Relaxed structures: Ga3PAsSb

In Ga3PAsSb, one As atom in 4 was replaced by Se, Sn or Bi. All runs used one cell of 24 atoms, in which the atoms and the lattice relaxed.

Ga3PAsSb (P-4m2), relaxed in r2SCAN+D3(BJ)-ATM:
{"group": "P-4m2", "cell": {"a": 4.053, "c": 17.169}, "sites": [["As", "2f", 0.5, 0.5, 0.1564], ["Ga", "2g", 0, 0.5, 0.0754], ["Ga", "2g", 0, 0.5, 0.4243], ["Ga", "2g", 0, 0.5, 0.7626], ["P", "1a", 0, 0, 0], ["P", "1c", 0.5, 0.5, 0.5], ["Sb", "2e", 0, 0, 0.3308]]}

Se substituting for As in Ga3PAsSb (P-4m2), 1 in 4, relaxed in r2SCAN:
24
Lattice="4.1288 4.0908 0 4.1288 -4.0908 0 -4.1288 0 -17.1273" pbc="T T T"
P 0 0 -17.122
P 4.129 0 -17.122
Ga 0 -2.045 -15.823
Ga 0 2.045 -15.823
As 2.064 -2.045 -14.46
As 2.064 2.045 -14.464
Ga -2.064 -0.002 -13.066
Ga 2.064 0.002 -13.066
Sb 0 0 -11.476
Sb 4.129 0 -11.476
Ga 0.004 -2.045 -9.864
Ga -0.004 2.045 -9.864
P 2.064 -2.045 -8.571
P 2.064 2.045 -8.584
Ga 2.064 0.005 -7.29
Ga 6.193 -0.005 -7.29
Sb 0 0 -5.682
Sb 4.129 0 -5.682
Ga 4.059 -2.045 -4.094
Ga 4.198 2.045 -4.094
As 2.064 -2.045 -2.669
Se 2.064 2.045 -2.667
Ga 2.064 -0.062 -1.202
Ga 6.193 0.062 -1.202

Se substituting for As in Ga3PAsSb (P-4m2), 1 in 4, relaxed in PBEsol:
24
Lattice="4.117 4.0856 0 4.117 -4.0856 0 -4.117 0 -17.0435" pbc="T T T"
P 0 0 -17.038
P 4.117 0 -17.038
Ga -0.003 -2.043 -15.751
Ga 0.003 2.043 -15.751
As 2.059 -2.043 -14.393
As 2.059 2.043 -14.391
Ga -2.059 0 -13.003
Ga 2.059 0 -13.003
Sb 0 0 -11.417
Sb 4.117 0 -11.417
Ga 0.002 -2.043 -9.813
Ga -0.002 2.043 -9.813
P 2.059 -2.043 -8.531
P 2.059 2.043 -8.54
Ga 2.059 0.002 -7.258
Ga 6.176 -0.002 -7.258
Sb 0 0 -5.653
Sb 4.117 0 -5.653
Ga 4.052 -2.043 -4.073
Ga 4.182 2.043 -4.073
As 2.059 -2.043 -2.652
Se 2.059 2.043 -2.655
Ga 2.059 -0.059 -1.197
Ga 6.176 0.059 -1.197

Se substituting for As in Ga3PAsSb (P-4m2), 1 in 4, relaxed in r2SCAN+D3(BJ)-ATM:
24
Lattice="4.1193 4.0703 0 4.1193 -4.0703 0 -4.1193 0 -17.0374" pbc="T T T"
Ga -0.001 -2.035 -15.741
Ga 0.001 2.035 -15.741
As 2.06 -2.035 -14.39
As 2.06 2.035 -14.39
Ga -2.06 -0.001 -12.998
Ga 2.06 0.001 -12.998
Sb 0 0 -11.418
Sb 4.119 0 -11.418
Ga 0.003 -2.035 -9.81
Ga -0.003 2.035 -9.81
P 2.06 -2.035 -8.528
P 2.06 2.035 -8.542
Ga 2.06 0.005 -7.25
Ga 6.179 -0.005 -7.25
Sb 0 0 -5.652
Sb 4.119 0 -5.652
Ga 4.05 -2.035 -4.066
Ga 4.189 2.035 -4.066
As 2.06 -2.035 -2.653
Se 2.06 2.035 -2.655
Ga 2.06 -0.061 -1.194
Ga 6.179 0.061 -1.194
P 0 0 0.001
P 4.119 0 0.001

Sn substituting for As in Ga3PAsSb (P-4m2), 1 in 4, spin-polarized, relaxed in r2SCAN:
24
Lattice="4.0872 4.049 0 4.0872 -4.049 0 -4.0872 0 -17.5968" pbc="T T T"
P 0 0 -17.498
P 4.087 0 -17.498
Ga 0.029 -2.025 -16.189
Ga -0.029 2.025 -16.189
As 2.044 -2.025 -14.764
As 2.044 2.025 -14.818
Ga -2.044 -0.017 -13.392
Ga 2.044 0.017 -13.392
Sb 0 0 -11.782
Sb 4.087 0 -11.782
Ga 0.019 -2.025 -10.162
Ga -0.019 2.025 -10.162
P 2.044 2.025 -8.889
P 2.044 -2.025 -8.827
Ga 2.044 0.035 -7.547
Ga 6.131 -0.035 -7.547
Sb 0 0 -5.914
Sb 4.087 0 -5.914
Ga 4.003 -2.025 -4.248
Ga 4.171 2.025 -4.248
As 2.044 -2.025 -2.765
Sn 2.044 2.025 -2.809
Ga 2.044 -0.039 -1.212
Ga 6.131 0.039 -1.212

Sn substituting for As in Ga3PAsSb (P-4m2), 1 in 4, spin-polarized, relaxed in PBEsol:
24
Lattice="4.076 4.035 0 4.076 -4.035 0 -4.076 0 -17.5478" pbc="T T T"
P 0 0 -17.452
P 4.076 0 -17.452
Ga 0.032 -2.018 -16.147
Ga -0.032 2.018 -16.147
As 2.038 2.018 -14.783
As 2.038 -2.018 -14.72
Ga -2.038 -0.021 -13.354
Ga 2.038 0.021 -13.354
Sb 0 0 -11.748
Sb 4.076 0 -11.748
Ga 0.022 -2.018 -10.129
Ga -0.022 2.018 -10.129
P 2.038 2.018 -8.869
P 2.038 -2.018 -8.798
Ga 2.038 0.038 -7.529
Ga 6.114 -0.038 -7.529
Sb 0 0 -5.898
Sb 4.076 0 -5.898
Ga 3.989 -2.018 -4.234
Ga 4.163 2.018 -4.234
As 2.038 -2.018 -2.754
Sn 2.038 2.018 -2.802
Ga 2.038 -0.039 -1.207
Ga 6.114 0.039 -1.207

Sn substituting for As in Ga3PAsSb (P-4m2), 1 in 4, spin-polarized, relaxed in r2SCAN+D3(BJ)-ATM:
24
Lattice="4.0712 4.0324 0 4.0712 -4.0324 0 -4.0712 0 -17.5278" pbc="T T T"
P 0 0 -17.431
P 4.071 0 -17.431
Ga 0.029 -2.016 -16.127
Ga -0.029 2.016 -16.127
As 2.036 2.016 -14.763
As 2.036 -2.016 -14.706
Ga -2.036 -0.018 -13.34
Ga 2.036 0.018 -13.34
Sb 0 0 -11.736
Sb 4.071 0 -11.736
Ga 0.02 -2.016 -10.121
Ga -0.02 2.016 -10.121
P 2.036 2.016 -8.856
P 2.036 -2.016 -8.791
Ga 2.036 0.036 -7.518
Ga 6.107 -0.036 -7.518
Sb 0 0 -5.89
Sb 4.071 0 -5.89
Ga 3.986 -2.016 -4.23
Ga 4.157 2.016 -4.23
As 2.036 -2.016 -2.752
Sn 2.036 2.016 -2.797
Ga 2.036 -0.039 -1.207
Ga 6.107 0.039 -1.207

Bi substituting for As in Ga3PAsSb (P-4m2), 1 in 4, relaxed in r2SCAN:
24
Lattice="4.1095 4.1073 0 4.1095 -4.1073 0 -4.1095 0 -17.388" pbc="T T T"
P 0 0 -17.291
P 4.109 0 -17.291
Ga 0.032 -2.054 -16
Ga -0.032 2.054 -16
As 2.055 -2.054 -14.586
As 2.055 2.054 -14.646
Ga -2.055 -0.021 -13.23
Ga 2.055 0.021 -13.23
Sb 0 0 -11.636
Sb 4.109 0 -11.636
Ga 0.025 -2.054 -10.038
Ga -0.025 2.054 -10.038
P 2.055 2.054 -8.782
P 2.055 -2.054 -8.703
Ga 2.055 0.049 -7.447
Ga 6.164 -0.049 -7.447
Sb 0 0 -5.844
Sb 4.109 0 -5.844
Ga 3.956 -2.054 -4.252
Ga 4.263 2.054 -4.252
Bi 2.055 2.054 -2.763
As 2.055 -2.054 -2.697
Ga 2.055 -0.093 -1.197
Ga 6.164 0.093 -1.197

Bi substituting for As in Ga3PAsSb (P-4m2), 1 in 4, relaxed in PBEsol:
24
Lattice="4.1002 4.0975 0 4.1002 -4.0975 0 -4.1002 0 -17.3231" pbc="T T T"
P 0 0 -17.226
P 4.1 0 -17.226
Ga 0.035 -2.049 -15.942
Ga -0.035 2.049 -15.942
As 2.05 2.049 -14.597
As 2.05 -2.049 -14.526
Ga -2.05 -0.025 -13.181
Ga 2.05 0.025 -13.181
Sb 0 0 -11.59
Sb 4.1 0 -11.59
Ga 0.029 -2.049 -9.996
Ga -0.029 2.049 -9.996
P 2.05 2.049 -8.757
P 2.05 -2.049 -8.664
Ga 6.15 -0.053 -7.423
Ga 2.05 0.053 -7.423
Sb 0 0 -5.825
Sb 4.1 0 -5.825
Ga 3.94 -2.049 -4.237
Ga 4.26 2.049 -4.237
Bi 2.05 2.049 -2.758
As 2.05 -2.049 -2.681
Ga 2.05 -0.091 -1.188
Ga 6.15 0.091 -1.188

Bi substituting for As in Ga3PAsSb (P-4m2), 1 in 4, relaxed in r2SCAN+D3(BJ)-ATM:
24
Lattice="4.0932 4.0911 0 4.0932 -4.0911 0 -4.0932 0 -17.3185" pbc="T T T"
P 0 0 -17.221
P 4.093 0 -17.221
Ga 0.033 -2.046 -15.936
Ga -0.033 2.046 -15.936
As 2.047 2.046 -14.59
As 2.047 -2.046 -14.527
Ga -2.047 -0.022 -13.179
Ga 2.047 0.022 -13.179
Sb 0 0 -11.589
Sb 4.093 0 -11.589
Ga 0.026 -2.046 -9.996
Ga -0.026 2.046 -9.996
P 2.047 -2.046 -8.667
P 2.047 2.046 -8.749
Ga 2.047 0.05 -7.419
Ga 6.14 -0.05 -7.419
Sb 0 0 -5.822
Sb 4.093 0 -5.822
Ga 3.938 -2.046 -4.234
Ga 4.248 2.046 -4.234
Bi 2.047 2.046 -2.752
As 2.047 -2.046 -2.684
Ga 2.047 -0.093 -1.19
Ga 6.14 0.093 -1.19
